Trigonal Zr3Br2Cl4 from first principles

The starting structure is a calculated one from the Alexandria database (agm005666052).

How was it computed?
VASP relaxed the cell in HSE06+D3, with PBE PAW potentials (Cl, Br, Zr_sv), a 450 eV cutoff, Gaussian smearing of 0.02 eV, 25% exact exchange screened at 0.2 1/Å, and energies, forces and stresses corrected to twice the k-points along each axis by r2SCAN's change. That geometry also served for G0W0@HSE06 (VASP).

Computing times, on virtual CPUs of a shared Intel Xeon server
Method | k-points | One run
HSE06+D3 (VASP) | 5×5×1 | 4.8 min on 12 CPUs
r2SCAN+D3(BJ) (VASP) | 9×9×2 | 4.4 min on 1 CPU
r2SCAN+rVV10 (VASP) | 9×9×2 | 31 min on 1 CPU
HSEsol (VASP) | 5×5×1 | 4.5 min on 6 CPUs
G0W0@HSE06 (VASP) | 6×6×1 | 66 min on 16 CPUs
One run is the wall time to compute the 9-atom cell from scratch, at fixed geometry with those k-points, plus any analysis of its bands, orbitals and charges, which differs between methods. Semilocal runs correct the energies, forces and stresses of HSE06+D3 (VASP) for a coarse k-mesh, and a single run's time leaves them out.

A machine-learned potential finds that this structure, once disturbed, distorts and gains at least 5 meV per atom. The G0W0@HSE06 k-mesh misses a band edge, which was reached by a step of 0.09 eV along the r2SCAN+D3(BJ) bands. HSE06+D3 (VASP): In tests on layered crystals, this functional mostly had a layer's own lattice within 1%, but put the layers 2 to 3% too far apart. The HSE06+D3 k-mesh is coarse, which can put its gap about 0.05 eV off.

What does the calculation predict?
Band gap (eV): HSE06+D3 gives 1.07, G0W0@HSE06 gives 1.36
Volume per atom (Å³): HSE06+D3 gives 23.24

In HSE06+D3 the gap is indirect. Rev-vdW-DF2 in the program Quantum ESPRESSO disagrees on the band gap, giving 0.46 eV. Local-orbital LDA in the program SIESTA disagrees on the band gap, giving 0.49 eV. QSGW in the program VASP has no result, as its cycles of GW didn't settle.

What is known of its stability?
At 0 K, the machine-learned potential SevenNet-0+D3(BJ) finds a vibration that is very soft or unstable.

Where are the atoms?
{"space_group": "P3m1 (No. 156)", "abc_angstrom": [3.42, 3.42, 20.645], "angles": [90, 90, 120], "sites": [["Cl", "1a", 0, 0, 0.5842], ["Cl", "1a", 0, 0, 0.7471], ["Cl", "1b", 0.3333, 0.6667, 0.2657], ["Cl", "1b", 0.3333, 0.6667, 0.4287], ["Br", "1b", 0.3333, 0.6667, 0.0874], ["Br", "1b", 0.3333, 0.6667, 0.9077], ["Zr", "1a", 0, 0, 0.9976], ["Zr", "1a", 0, 0, 0.3472], ["Zr", "1b", 0.3333, 0.6667, 0.6656]]}